Relaxed structures: Co2AgPd

A uniaxial stress strained Co2AgPd along [1-100]. Positive strain is tensile. The atoms and the rest of the lattice relaxed, so that the only stress is the imposed one.

Co2AgPd (P-6m2), spin-polarized, relaxed in PBE (VASP):
{"group": "P-6m2", "cell": {"a": 2.7, "c": 26.534}, "sites": [["Ag", "1f", "2/3", "1/3", 0.5], ["Ag", "2i", "2/3", "1/3", 0.3268], ["Co", "2g", 0, 0, 0.0803], ["Co", "2g", 0, 0, 0.24], ["Co", "2g", 0, 0, 0.4133], ["Pd", "1e", "2/3", "1/3", 0], ["Pd", "2i", "2/3", "1/3", 0.1604]]}

Co2AgPd (P-6m2), -1.6% uniaxial strain along [1-100], spin-polarized, relaxed in PBE (VASP):
{"group": "Amm2", "cell": {"a": 26.608, "b": 2.721, "c": 4.602}, "sites": [["Ag", "2a", 0, 0, 0.6632], ["Ag", "4c", 0.1732, 0, 0.6629], ["Co", "4c", 0.0867, 0, 0.0035], ["Co", "4c", 0.26, 0, 0.0026], ["Co", "4c", 0.4197, 0, 0.002], ["Pd", "2b", 0.5, 0, 0.6649], ["Pd", "4c", 0.3396, 0, 0.665]]}

Co2AgPd (P-6m2), -0.8% uniaxial strain along [1-100], spin-polarized, relaxed in PBE (VASP):
{"group": "Amm2", "cell": {"a": 26.574, "b": 2.71, "c": 4.639}, "sites": [["Ag", "2a", 0, 0, 0.6649], ["Ag", "4c", 0.1732, 0, 0.6648], ["Co", "4c", 0.0867, 0, 0.0016], ["Co", "4c", 0.26, 0, 0.0013], ["Co", "4c", 0.4197, 0, 0.001], ["Pd", "2b", 0.5, 0, 0.6659], ["Pd", "4c", 0.3396, 0, 0.6659]]}

Co2AgPd (P-6m2), +0.8% uniaxial strain along [1-100], spin-polarized, relaxed in PBE (VASP):
{"group": "Amm2", "cell": {"a": 26.489, "b": 2.691, "c": 4.714}, "sites": [["Ag", "2a", 0, 0, 0.3317], ["Ag", "4c", 0.1733, 0, 0.3316], ["Co", "4c", 0.0867, 0, 0.0015], ["Co", "4c", 0.2601, 0, 0.0012], ["Co", "4c", 0.4197, 0, 0.0009], ["Pd", "2b", 0.5, 0, 0.3326], ["Pd", "4c", 0.3397, 0, 0.3327]]}

Co2AgPd (P-6m2), +1.6% uniaxial strain along [1-100], spin-polarized, relaxed in PBE (VASP):
{"group": "Amm2", "cell": {"a": 26.441, "b": 2.683, "c": 4.752}, "sites": [["Ag", "2a", 0, 0, 0.3304], ["Ag", "4c", 0.1733, 0, 0.3302], ["Co", "4c", 0.0867, 0, 0.0029], ["Co", "4c", 0.2601, 0, 0.0022], ["Co", "4c", 0.4197, 0, 0.0017], ["Pd", "2b", 0.5, 0, 0.3317], ["Pd", "4c", 0.3397, 0, 0.3319]]}

Co2AgPd (P-6m2), +1.6% uniaxial strain along [1-100], other dimensions held, spin-polarized, relaxed in PBE (VASP):
{"group": "Amm2", "cell": {"a": 26.534, "b": 2.7, "c": 4.752}, "sites": [["Ag", "2a", 0, 0, 0.3313], ["Ag", "4c", 0.1735, 0, 0.331], ["Co", "4c", 0.0868, 0, 0.0022], ["Co", "4c", 0.2605, 0, 0.0016], ["Co", "4c", 0.4198, 0, 0.0012], ["Pd", "2b", 0.5, 0, 0.3321], ["Pd", "4c", 0.3399, 0, 0.3322]]}
